Relaxed structures: SnPt2S3Se3

In SnPt2S3Se3, every Sn atom was replaced by Ti or V. Each began in the structure of SnPt2S3Se3, and the atoms and the lattice relaxed within its symmetry.

SnPt2S3Se3 (P3m1), relaxed in rev-vdW-DF2 (VASP):
{"group": "P3m1", "cell": {"a": 3.7, "c": 15.996}, "sites": [["Pt", "1a", 0, 0, 0.0132], ["Pt", "1a", 0, 0, 0.3189], ["S", "1b", "1/3", "2/3", 0.2465], ["S", "1b", "1/3", "2/3", 0.9387], ["S", "1c", "2/3", "1/3", 0.3922], ["Se", "1b", "1/3", "2/3", 0.5618], ["Se", "1c", "2/3", "1/3", 0.0949], ["Se", "1c", "2/3", "1/3", 0.7684], ["Sn", "1a", 0, 0, 0.6654]]}

VPt2S3Se3 (P3m1), held on the lattice of SnPt2S3Se3, spin-polarized, relaxed in rev-vdW-DF2 (VASP):
{"group": "P3m1", "cell": {"a": 3.701, "c": 15.956}, "sites": [["Pt", "1a", 0, 0, 0.3326], ["Pt", "1a", 0, 0, 0.9993], ["S", "1b", "1/3", "2/3", 0.2593], ["S", "1b", "1/3", "2/3", 0.9245], ["S", "1c", "2/3", "1/3", 0.4063], ["Se", "1b", "1/3", "2/3", 0.5764], ["Se", "1c", "2/3", "1/3", 0.0823], ["Se", "1c", "2/3", "1/3", 0.754], ["V", "1a", 0, 0, 0.6653]]}
